Crystal record: Au4C6Se3S3 (P1)

This crystal was modelled from Cu2C3S3 (P-1) by replacing Cu by Au, then replacing 50% of the S by Se in an ordered pattern.

The geometry is from PBEsol (GPAW, 550 eV cutoff). Single-point runs followed with the hybrid HSE06 (VASP). Values from the machine-learned potential PET-OMAD-S follow a separate relaxation.

Computing times, on virtual CPUs of a shared Intel Xeon server
Method | k-points | One run
PBEsol (GPAW) | 6×4×4 | 2.7 min on 8 CPUs
r2SCAN (VASP) | 6×4×4 | not given
B3LYP (VASP) | 4×2×2 | not given
HSE06 (VASP) | 4×2×2 | not given
PET-OMAD-S | n/a | under 1 s on 1 CPU
One run is the wall time to compute the 16-atom cell from scratch, at fixed geometry with those k-points, plus any analysis of its bands, orbitals and charges, which differs between methods.

The formation energy's elemental references include diamond-cubic C and the S8 molecule.

The crystal is triclinic (P1). Its primitive cell in POSCAR format:
Au4C6Se3S3
1.0
4.3562 0.407 -0.5838
1.5584 9.1248 -0.1387
0.4976 4.0683 7.4108
C S Se Au
6 3 3 4
Direct
0.3045 0.5931 0.0715
0.6959 0.412 0.9272
0.3867 0.6847 0.8999
0.6136 0.3185 0.0985
0.4109 0.4131 0.1663
0.5788 0.5919 0.8269
0.0476 0.6954 0.174
0.7762 0.0942 0.2267
0.7055 0.6928 0.6126
0.993 0.2975 0.8267
0.2334 0.929 0.7697
0.2513 0.3023 0.3899
0.999 0.9916 0.0176
0.5024 0.9928 0.4896
0.3801 0.6804 0.4027
0.621 0.3108 0.6002

Band gap (eV): PBEsol gives 0.29, HSE06 gives 0.55
Formation energy (eV/atom): PBEsol gives 0.191, PET-OMAD-S gives 0.188
Volume per atom (Å³): PBEsol gives 18.20, PET-OMAD-S gives 18.35
Bulk modulus (GPa): PET-OMAD-S gives 26

The hybrid B3LYP in the program VASP disagrees on the band gap, giving 0.88 eV.

At 0 K, PET-OMAD-S finds no imaginary vibration in a supercell of 64 atoms. In PBEsol it is unstable against its elements.